Orthorhombic Rb2CaSnCl5Br from first principles

This crystal was derived from Cs2Pb2Cl5Br (Cmmm; itself made from CsPbCl3 by substitution) by replacing Pb by Ca, then replacing Cs by Rb, then replacing 50% of the Ca by Sn in an ordered pattern.

How was it computed?
VASP relaxed the cell in PBEsol, with PBE PAW potentials (Cl, Ca_sv, Br, Rb_sv, Sn_d), a 450 eV cutoff, Gaussian smearing of 0.02 eV. A copy was also relaxed with the machine-learned potential PET-OMat-S.

Computing times, on virtual CPUs of a shared server
Method | k-points | One run
PBEsol (VASP) | 3×3×5 | 2.6 min on 1 CPU
SCAN (VASP) | 3×3×5 | 8.3 min on 1 CPU
PBE0 (VASP) | 2×2×3 | 5.3 min on 2 CPUs
PET-OMat-S | n/a | under 1 s on 1 CPU
One run is the wall time to compute the 10-atom cell from scratch, at fixed geometry with those k-points, plus any analysis of its bands, orbitals and charges, which differs between methods.

A machine-learned potential finds that this structure, once disturbed, distorts and gains at least 27 meV per atom. The formation energy's elemental references include the Br2 molecule.

Where are the atoms?
The crystal is orthorhombic (Amm2). Its primitive cell in JSON:
{"lattice_angstrom": [[5.6227, 5.4223, 0.0], [5.6227, -5.4223, 0.0], [0.0, 0.0, -5.3977]], "species": ["Cl", "Cl", "Cl", "Cl", "Cl", "Br", "Rb", "Rb", "Sn", "Ca"], "fractional": [[0.9982, 0.9982, 0.5], [0.5259, 0.0169, 0.5], [0.2156, 0.2156, 0.0], [0.0169, 0.5259, 0.5], [0.7715, 0.7715, 0.0], [0.5068, 0.5068, 0.5], [0.2071, 0.7538, 0.0], [0.7538, 0.2071, 0.0], [0.2463, 0.2463, 0.5], [0.758, 0.758, 0.5]]}

What does the calculation predict?
Method | Band gap (eV) | Formation energy (eV/atom) | Volume per atom (Å³)
PBEsol | 2.46 | −1.813 | 32.91
PET-OMat-S | n/a | −1.931 | 34.85

In PBEsol the gap is nearly direct; the valence edge is mainly Cl p and Sn s; the conduction edge is mainly Sn p.

What is known of its stability?
At 0 K, PBEsol finds it unstable, with imaginary vibration at the zone centre (down to 43i cm⁻¹).